Relaxed structures: Pt2NiCuAl2

Shear strain was applied to Pt2NiCuAl2 between [1-100] and [11-20]. The strain is the decrease of the right angle between them, in hundredths of a radian. Only the atoms relaxed in the strained cells.

Pt2NiCuAl2 (R3m), relaxed in r2SCAN+rVV10 (our DFT code):
{"group": "R3m", "cell": {"a": 4.011, "c": 20.604}, "sites": [["Al", "3a", 0, 0, 0.6239], ["Al", "3a", 0, 0, 0.8746], ["Cu", "3a", 0, 0, 0.3823], ["Ni", "3a", 0, 0, 0.1186], ["Pt", "3a", 0, 0, 0.5026], ["Pt", "3a", 0, 0, 0.9979]]}

Pt2NiCuAl2 (R3m), relaxed in rMS-RPBEl (VASP):
{"group": "R3m", "cell": {"a": 4.091, "c": 20.114}, "sites": [["Al", "3a", 0, 0, 0.627], ["Al", "3a", 0, 0, 0.8715], ["Cu", "3a", 0, 0, 0.3785], ["Ni", "3a", 0, 0, 0.1224], ["Pt", "3a", 0, 0, 0.5023], ["Pt", "3a", 0, 0, 0.9983]]}

Pt2NiCuAl2 (R3m), relaxed in HSE06 (our DFT code):
{"group": "R3m", "cell": {"a": 4.009, "c": 20.931}, "sites": [["Al", "3a", 0, 0, 0.1249], ["Al", "3a", 0, 0, 0.3772], ["Cu", "3a", 0, 0, 0.6163], ["Ni", "3a", 0, 0, 0.8821], ["Pt", "3a", 0, 0, 0.0031], ["Pt", "3a", 0, 0, 0.4964]]}

Pt2NiCuAl2 (R3m), relaxed in AM05 (SIESTA):
{"group": "R3m", "cell": {"a": 4.116, "c": 19.605}, "sites": [["Al", "3a", 0, 0, 0.1316], ["Al", "3a", 0, 0, 0.3702], ["Cu", "3a", 0, 0, 0.6238], ["Ni", "3a", 0, 0, 0.8753], ["Pt", "3a", 0, 0, 0.0017], ["Pt", "3a", 0, 0, 0.4975]]}

Pt2NiCuAl2 (R3m), +2.25% shear strain between [1-100] and [11-20], relaxed in r2SCAN (our DFT code):
6
Lattice="-3.5101 -2.0527 0 3.4648 -1.9742 0 1.1851 2.0265 6.8766" pbc="T T T"
Pt 0 -0.006 0.046
Al -1.185 -2.011 0.88
Al 0 -0.015 2.59
Pt -1.185 -2.017 3.381
Ni 1.14 -1.969 4.425
Cu 2.326 -0.009 5.868

Pt2NiCuAl2 (R3m), +2.25% shear strain between [1-100] and [11-20], relaxed in PBEsol (our DFT code):
6
Lattice="-3.5209 -2.059 0 3.4754 -1.9803 0 1.1888 2.0328 6.7802" pbc="T T T"
Pt 0 -0.008 0.041
Al -1.188 -2.018 0.839
Al 0 -0.014 2.582
Pt -1.189 -2.022 3.338
Ni 1.143 -1.973 4.339
Cu 2.333 -0.011 5.811

Pt2NiCuAl2 (R3m), +2.25% shear strain between [1-100] and [11-20], relaxed in r2SCAN+rVV10 (our DFT code):
6
Lattice="-3.4961 -2.0445 0 3.4509 -1.9663 0 1.1804 2.0184 6.8682" pbc="T T T"
Pt 0 -0.006 0.042
Al -1.18 -2.003 0.882
Al 0 -0.015 2.583
Pt -1.181 -2.009 3.381
Ni 1.135 -1.961 4.424
Cu 2.316 -0.009 5.858

Pt2NiCuAl2 (R3m), +2.25% shear strain between [1-100] and [11-20], relaxed in HSE06 (our DFT code):
6
Lattice="-3.4952 -2.044 0 3.4501 -1.9659 0 1.1801 2.018 6.9782" pbc="T T T"
Pt 0 -0.004 0.065
Al -1.18 -2.001 0.919
Al 0 -0.017 2.615
Pt -1.181 -2.012 3.413
Ni 1.134 -1.965 4.51
Cu 2.316 -0.004 5.924

Pt2NiCuAl2 (R3m), +2.25% shear strain between [1-100] and [11-20], relaxed in AM05 (SIESTA):
6
Lattice="-3.5878 -2.0982 0 3.5415 -2.018 0 1.2114 2.0714 6.5347" pbc="T T T"
Pt -0.003 -0.014 0.034
Al -1.214 -2.064 0.722
Al 0.002 -0.007 2.58
Pt -1.208 -2.055 3.218
Ni 1.169 -2.007 4.092
Cu 2.373 -0.013 5.691

Pt2NiCuAl2 (R3m), +4.5% shear strain between [1-100] and [11-20], relaxed in r2SCAN (our DFT code):
6
Lattice="-3.5327 -2.0919 0 3.4421 -1.935 0 1.2078 2.0396 6.8766" pbc="T T T"
Pt 0.001 -0.012 0.046
Al -1.207 -2.008 0.88
Al -0.001 -0.03 2.591
Pt -1.21 -2.022 3.381
Ni 1.116 -1.926 4.425
Cu 2.328 -0.017 5.868

Pt2NiCuAl2 (R3m), +4.5% shear strain between [1-100] and [11-20], relaxed in PBEsol (our DFT code):
6
Lattice="-3.5436 -2.0984 0 3.4527 -1.9409 0 1.2115 2.0459 6.7802" pbc="T T T"
Pt 0.002 -0.015 0.041
Al -1.21 -2.017 0.84
Al -0.002 -0.028 2.582
Pt -1.214 -2.025 3.338
Ni 1.118 -1.928 4.339
Cu 2.336 -0.021 5.81

Pt2NiCuAl2 (R3m), +4.5% shear strain between [1-100] and [11-20], relaxed in r2SCAN+rVV10 (our DFT code):
6
Lattice="-3.5186 -2.0836 0 3.4284 -1.9273 0 1.203 2.0315 6.8682" pbc="T T T"
Pt 0.001 -0.012 0.042
Al -1.202 -2 0.882
Al -0.001 -0.029 2.584
Pt -1.205 -2.013 3.381
Ni 1.111 -1.918 4.424
Cu 2.319 -0.017 5.858

Pt2NiCuAl2 (R3m), +4.5% shear strain between [1-100] and [11-20], relaxed in HSE06 (our DFT code):
6
Lattice="-3.5178 -2.0831 0 3.4275 -1.9268 0 1.2027 2.031 6.9782" pbc="T T T"
Pt 0.001 -0.009 0.065
Al -1.202 -1.998 0.919
Al -0.001 -0.032 2.616
Pt -1.205 -2.016 3.413
Ni 1.11 -1.922 4.509
Cu 2.319 -0.011 5.924

Pt2NiCuAl2 (R3m), +4.5% shear strain between [1-100] and [11-20], relaxed in AM05 (SIESTA):
6
Lattice="-3.611 -2.1383 0 3.5184 -1.9779 0 1.2345 2.0848 6.5347" pbc="T T T"
Pt 0.002 -0.025 0.034
Al -1.231 -2.069 0.724
Al -0.004 -0.016 2.578
Pt -1.238 -2.054 3.219
Ni 1.14 -1.958 4.092
Cu 2.38 -0.025 5.69

Pt2NiCuAl2 (R3m), +6.75% shear strain between [1-100] and [11-20], relaxed in r2SCAN (our DFT code):
6
Lattice="-3.5554 -2.1312 0 3.4195 -1.8958 0 1.2304 2.0527 6.8766" pbc="T T T"
Pt 0.002 -0.018 0.046
Al -1.229 -2.006 0.88
Al -0.003 -0.044 2.592
Pt -1.235 -2.026 3.381
Ni 1.091 -1.883 4.425
Cu 2.332 -0.025 5.867

Pt2NiCuAl2 (R3m), +6.75% shear strain between [1-100] and [11-20], relaxed in PBEsol (our DFT code):
6
Lattice="-3.5663 -2.1377 0 3.43 -1.9016 0 1.2342 2.059 6.7802" pbc="T T T"
Pt 0.004 -0.022 0.041
Al -1.231 -2.015 0.841
Al -0.005 -0.041 2.582
Pt -1.24 -2.028 3.338
Ni 1.092 -1.883 4.34
Cu 2.341 -0.029 5.808

Pt2NiCuAl2 (R3m), +6.75% shear strain between [1-100] and [11-20], relaxed in r2SCAN+rVV10 (our DFT code):
6
Lattice="-3.5412 -2.1227 0 3.4058 -1.8882 0 1.2255 2.0445 6.8682" pbc="T T T"
Pt 0.002 -0.018 0.043
Al -1.224 -1.998 0.882
Al -0.003 -0.044 2.584
Pt -1.23 -2.018 3.381
Ni 1.086 -1.875 4.424
Cu 2.323 -0.024 5.857

Pt2NiCuAl2 (R3m), +6.75% shear strain between [1-100] and [11-20], relaxed in rMS-RPBEl (VASP):
6
Lattice="-3.6116 -2.1649 0 3.4735 -1.9257 0 1.2499 2.0851 6.705" pbc="T T T"
Pt -0.001 -0.023 0.036
Al -1.25 -2.044 0.801
Al -0.002 -0.038 2.584
Pt -1.252 -2.053 3.306
Ni 1.115 -1.911 4.246
Cu 2.363 -0.027 5.79

Pt2NiCuAl2 (R3m), +6.75% shear strain between [1-100] and [11-20], relaxed in HSE06 (our DFT code):
6
Lattice="-3.5403 -2.1221 0 3.405 -1.8877 0 1.2252 2.044 6.9782" pbc="T T T"
Pt 0.003 -0.014 0.065
Al -1.224 -1.995 0.919
Al -0.002 -0.048 2.617
Pt -1.23 -2.022 3.412
Ni 1.084 -1.881 4.509
Cu 2.324 -0.016 5.923

Pt2NiCuAl2 (R3m), +6.75% shear strain between [1-100] and [11-20], relaxed in AM05 (SIESTA):
6
Lattice="-3.6341 -2.1784 0 3.4952 -1.9378 0 1.2577 2.0982 6.5347" pbc="T T T"
Pt 0.007 -0.031 0.034
Al -1.249 -2.069 0.727
Al -0.01 -0.031 2.575
Pt -1.267 -2.059 3.22
Ni 1.113 -1.916 4.095
Cu 2.385 -0.029 5.687
